Relaxed structures: CaYPTe

In CaYPTe, a fraction x of the Te atoms was replaced by S. Every composition used one cell of 12 atoms with 3 of these sites, and the atoms and the lattice relaxed.

CaYPTe (R3m), relaxed in HSE06 (our DFT code):
{"group": "R3m", "cell": {"a": 4.207, "c": 21.336}, "sites": [["Ca", "3a", 0, 0, 0.0013], ["P", "3a", 0, 0, 0.7458], ["Te", "3a", 0, 0, 0.2382], ["Y", "3a", 0, 0, 0.4788]]}

Ca3Y3P3Te2S (Cm), relaxed in PBEsol (our DFT code):
{"group": "Cm", "cell": {"a": 7.128, "b": 12.335, "c": 7.25, "beta": 109.11}, "sites": [["Ca", "2a", 0.1524, 0.5, 0.007], ["Ca", "4b", 0.1753, 0.1593, 0.0043], ["P", "2a", 0.424, 0.5, 0.7634], ["P", "4b", 0.4201, 0.169, 0.7637], ["S", "2a", 0.4332, 0, 0.2982], ["Te", "4b", 0.4261, 0.3331, 0.2787], ["Y", "2a", 0.198, 0, 0.5521], ["Y", "4b", 0.1787, 0.3399, 0.555]]}

Ca3Y3P3Te2S (Cm), relaxed in r2SCAN (our DFT code):
{"group": "Cm", "cell": {"a": 7.222, "b": 12.5, "c": 7.347, "beta": 109.1}, "sites": [["Ca", "2a", 0.153, 0.5, 0.007], ["Ca", "4b", 0.1744, 0.1597, 0.003], ["P", "2a", 0.4236, 0.5, 0.763], ["P", "4b", 0.42, 0.1683, 0.7633], ["S", "2a", 0.4336, 0, 0.299], ["Te", "4b", 0.4264, 0.333, 0.2792], ["Y", "2a", 0.1981, 0, 0.5522], ["Y", "4b", 0.1791, 0.3399, 0.5559]]}

Ca3Y3P3Te2S (Cm), relaxed in LDA (CP2K):
{"group": "Cm", "cell": {"a": 7.066, "b": 12.225, "c": 7.174, "beta": 109.14}, "sites": [["Ca", "2a", 0.1529, 0.5, 0.0077], ["Ca", "4b", 0.1756, 0.1593, 0.0053], ["P", "2a", 0.424, 0.5, 0.7632], ["P", "4b", 0.42, 0.1691, 0.7635], ["S", "2a", 0.4332, 0, 0.2983], ["Te", "4b", 0.4259, 0.3332, 0.278], ["Y", "2a", 0.1981, 0, 0.5519], ["Y", "4b", 0.1784, 0.34, 0.5546]]}

Ca3Y3P3TeS2 (Cm), relaxed in PBEsol (our DFT code):
{"group": "Cm", "cell": {"a": 7.023, "b": 12.152, "c": 7.089, "beta": 109.32}, "sites": [["Ca", "2a", 0.478, 0.5, 0.9854], ["Ca", "4b", 0.0043, 0.3244, 0.9859], ["P", "2a", 0.2473, 0.5, 0.2363], ["P", "4b", 0.2441, 0.1631, 0.236], ["S", "4b", 0.2366, 0.3331, 0.7097], ["Te", "2a", 0.2424, 0, 0.7266], ["Y", "2a", 0.498, 0, 0.4548], ["Y", "4b", 0.4782, 0.3267, 0.4548]]}

Ca3Y3P3TeS2 (Cm), relaxed in r2SCAN (our DFT code):
{"group": "Cm", "cell": {"a": 7.113, "b": 12.311, "c": 7.183, "beta": 109.31}, "sites": [["Ca", "2a", 0.0206, 0, 0.0129], ["Ca", "4b", 0.4958, 0.1752, 0.0135], ["P", "2a", 0.2527, 0, 0.7632], ["P", "4b", 0.2556, 0.3361, 0.7635], ["S", "4b", 0.2636, 0.1668, 0.2905], ["Te", "2a", 0.2578, 0.5, 0.2742], ["Y", "2a", 0.0032, 0.5, 0.5471], ["Y", "4b", 0.0219, 0.1732, 0.5459]]}

CaYPS (R3m), relaxed in HSE06 (our DFT code):
{"group": "R3m", "cell": {"a": 4.028, "c": 19.869}, "sites": [["Ca", "3a", 0, 0, 0.0068], ["P", "3a", 0, 0, 0.2545], ["S", "3a", 0, 0, 0.762], ["Y", "3a", 0, 0, 0.5127]]}

CaYPS (R3m), relaxed in PBEsol (our DFT code):
{"group": "R3m", "cell": {"a": 3.983, "c": 19.633}, "sites": [["Ca", "3a", 0, 0, 0.9927], ["P", "3a", 0, 0, 0.7451], ["S", "3a", 0, 0, 0.2384], ["Y", "3a", 0, 0, 0.4878]]}

CaYPS (R3m), relaxed in LDA (CP2K):
{"group": "R3m", "cell": {"a": 3.946, "c": 19.439}, "sites": [["Ca", "3a", 0, 0, 0.9925], ["P", "3a", 0, 0, 0.7451], ["S", "3a", 0, 0, 0.2383], ["Y", "3a", 0, 0, 0.4881]]}
